Relaxed structures: Au3NbTe4

In Au3NbTe4, one Te atom in 16 was replaced by As, Se or Bi. All runs used one cell of 32 atoms, in which the atoms and the lattice relaxed.

Au3NbTe4 (P-43m), relaxed in optB86b-vdW (VASP):
{"group": "P-43m", "cell": {"a": 6.222}, "sites": [["Au", "3c", 0, 0.5, 0.5], ["Nb", "1b", 0.5, 0.5, 0.5], ["Te", "4e", 0.2448, 0.2448, 0.7552]]}

As substituting for Te in Au3NbTe4 (P-43m), 1 in 16, relaxed in r2SCAN (our DFT code):
{"group": "R3m", "cell": {"a": 17.675, "c": 10.903}, "sites": [["As", "3a", 0, 0, 0.2671], ["Au", "9b", 0.0826, 0.1652, 0.6676], ["Au", "9b", 0.159, 0.0795, 0.3279], ["Au", "18c", 0.0008, 0.2515, 0.0004], ["Nb", "3a", 0, 0, 0.4979], ["Nb", "9b", 0.167, 0.3341, 0.8334], ["Te", "9b", 0.0004, 0.5002, 0.2512], ["Te", "9b", 0.0835, 0.167, 0.9163], ["Te", "9b", 0.1683, 0.0842, 0.5818], ["Te", "18c", 0.0006, 0.2483, 0.2496]]}

As substituting for Te in Au3NbTe4 (P-43m), 1 in 16, relaxed in PBEsol (our DFT code):
{"group": "R3m", "cell": {"a": 17.429, "c": 10.766}, "sites": [["As", "3a", 0, 0, 0.2647], ["Au", "9b", 0.0828, 0.1656, 0.6671], ["Au", "9b", 0.1598, 0.0799, 0.3292], ["Au", "18c", 0.001, 0.2517, 0.0004], ["Nb", "3a", 0, 0, 0.499], ["Nb", "9b", 0.1672, 0.3343, 0.8331], ["Te", "9b", 0.0001, 0.5001, 0.248], ["Te", "9b", 0.0826, 0.1651, 0.9168], ["Te", "9b", 0.1706, 0.0853, 0.5829], ["Te", "18c", 0.0029, 0.2494, 0.2504]]}

Se substituting for Te in Au3NbTe4 (P-43m), 1 in 16, relaxed in r2SCAN (our DFT code):
{"group": "R3m", "cell": {"a": 17.674, "c": 10.917}, "sites": [["Au", "9b", 0.0832, 0.1664, 0.6664], ["Au", "9b", 0.167, 0.0835, 0.3336], ["Au", "18c", 0.0009, 0.2517, 0.9993], ["Nb", "3a", 0, 0, 0.4999], ["Nb", "9b", 0.1674, 0.3348, 0.8322], ["Se", "3a", 0, 0, 0.2738], ["Te", "9b", 0.0837, 0.1673, 0.9152], ["Te", "9b", 0.1669, 0.3337, 0.583], ["Te", "9b", 0.168, 0.084, 0.583], ["Te", "18c", 0.002, 0.2498, 0.2484]]}

Se substituting for Te in Au3NbTe4 (P-43m), 1 in 16, relaxed in PBEsol (our DFT code):
{"group": "R3m", "cell": {"a": 17.431, "c": 10.78}, "sites": [["Au", "9b", 0.0833, 0.1666, 0.6662], ["Au", "9b", 0.1662, 0.0831, 0.3336], ["Au", "18c", 0.0011, 0.2518, 0.9995], ["Nb", "3a", 0, 0, 0.5003], ["Nb", "9b", 0.1675, 0.3351, 0.8321], ["Se", "3a", 0, 0, 0.2713], ["Te", "9b", 0.0827, 0.1655, 0.9158], ["Te", "9b", 0.167, 0.3339, 0.58], ["Te", "9b", 0.1702, 0.0851, 0.5839], ["Te", "18c", 0.0041, 0.2507, 0.2494]]}

Bi substituting for Te in Au3NbTe4 (P-43m), 1 in 16, relaxed in r2SCAN (our DFT code):
{"group": "R3m", "cell": {"a": 17.771, "c": 10.882}, "sites": [["Au", "9b", 0.0829, 0.1659, 0.6684], ["Au", "9b", 0.1629, 0.0815, 0.3338], ["Au", "18c", 0.0835, 0.4165, 0.6673], ["Bi", "3a", 0, 0, 0.2291], ["Nb", "3a", 0, 0, 0.4968], ["Nb", "9b", 0.001, 0.5005, 0.5005], ["Te", "9b", 0.0008, 0.5004, 0.2509], ["Te", "9b", 0.0831, 0.1663, 0.9177], ["Te", "9b", 0.1664, 0.0832, 0.5844], ["Te", "18c", 0.0848, 0.4167, 0.9173]]}

Bi substituting for Te in Au3NbTe4 (P-43m), 1 in 16, relaxed in PBEsol (our DFT code):
{"group": "R3m", "cell": {"a": 17.52, "c": 10.724}, "sites": [["Au", "9b", 0.0829, 0.1658, 0.6682], ["Au", "9b", 0.163, 0.0815, 0.3339], ["Au", "18c", 0.0835, 0.4166, 0.6673], ["Bi", "3a", 0, 0, 0.2236], ["Nb", "3a", 0, 0, 0.4968], ["Nb", "9b", 0.0011, 0.5006, 0.5006], ["Te", "9b", 0.0009, 0.5004, 0.2476], ["Te", "9b", 0.0819, 0.1638, 0.9192], ["Te", "9b", 0.1687, 0.0843, 0.5855], ["Te", "18c", 0.0007, 0.2496, 0.2518]]}

Bi substituting for Te in Au3NbTe4 (P-43m), 1 in 16, relaxed in optB86b-vdW (VASP):
{"group": "R3m", "cell": {"a": 17.581, "c": 10.776}, "sites": [["Au", "9b", 0.0829, 0.1658, 0.668], ["Au", "9b", 0.1613, 0.0807, 0.3344], ["Au", "18c", 0.0833, 0.4165, 0.6674], ["Bi", "3a", 0, 0, 0.2195], ["Nb", "3a", 0, 0, 0.4972], ["Nb", "9b", 0.0009, 0.5004, 0.5004], ["Te", "9b", 0.0007, 0.5004, 0.2454], ["Te", "9b", 0.0813, 0.1625, 0.9196], ["Te", "9b", 0.1706, 0.0853, 0.5866], ["Te", "18c", 0.0021, 0.25, 0.2526]]}
